Computed properties of B5P2AsSb2 (Imm2)

The starting structure is that of BP (F-43m), with 1/5 of the P replaced by As and 2/5 of the P replaced by Sb in one ordered arrangement.

Method
We optimised the atoms and lattice with plane-wave r2SCAN in our DFT code, keeping the symmetry. We then ran the hybrid HSE06 (VASP) on the result. For comparison we relaxed it with PBEsol (our DFT code).

Computing times, on virtual CPUs of a shared AMD EPYC server
Method | k-points | One run
r2SCAN (our DFT code) | 8×8×8 | 1.8 min on 1 CPU
r2SCAN (VASP) | 8×8×8 | not given
PBEsol (our DFT code) | 8×8×8 | 67 s on 1 CPU
OFR2 (VASP) | 8×8×8 | not given
r2SCAN+SOC (our DFT code) | 8×8×8 | 2 min on 2 CPUs
HISS (our DFT code) | 5×5×5 | 81 s on 2 CPUs
HSE06 (VASP) | 5×5×5 | not given
HSE06 (our DFT code) | 5×5×5 | 58 s on 2 CPUs
One run is the wall time to compute the 10-atom cell from scratch, at fixed geometry with those k-points, plus any analysis of its bands, orbitals and charges, which differs between methods. Semilocal runs correct the energies, forces and stresses of HISS (our DFT code), HSE06 (VASP) and HSE06 (our DFT code) for a coarse k-mesh, and a single run's time leaves them out.

Spin-orbit coupling is left out of the properties listed below, though the crystal holds Sb. The formation energy's elemental references include orthorhombic P. The HSE06 k-mesh is coarse, which can put its gap about 0.1 eV off.

Properties
Band gap (eV): r2SCAN gives 0.63, HSE06 gives 1.16, PBEsol gives 0.42
Formation energy (eV/atom): r2SCAN gives 0.027, PBEsol gives 0.067
Volume per atom (Å³): r2SCAN gives 14.46, PBEsol gives 14.26
Bulk modulus (GPa): PBEsol gives 134

In r2SCAN the gap is direct; the valence edge is mainly B p and Sb p; the conduction edge is mainly P p and B s.

Stability
At 0 K, PBEsol finds no imaginary vibration at the zone centre. In r2SCAN it is unstable against its elements.

Structure
The crystal is orthorhombic (Imm2). Its primitive cell in POSCAR format:
B5P2AsSb2
1.0
-3.4329 0 0
0 3.4351 0
-1.7165 1.7175 -12.2602
B P As Sb
5 2 1 2
Direct
0.9913 0.9913 0.0174
0.4033 0.4033 0.1934
0.8067 0.8067 0.3866
0.1929 0.1929 0.6142
0.6057 0.6057 0.7887
0.1493 0.6493 0.7014
0.9478 0.4478 0.1044
0.3544 0.8544 0.2913
0.7501 0.2501 0.4998
0.5485 0.0485 0.9029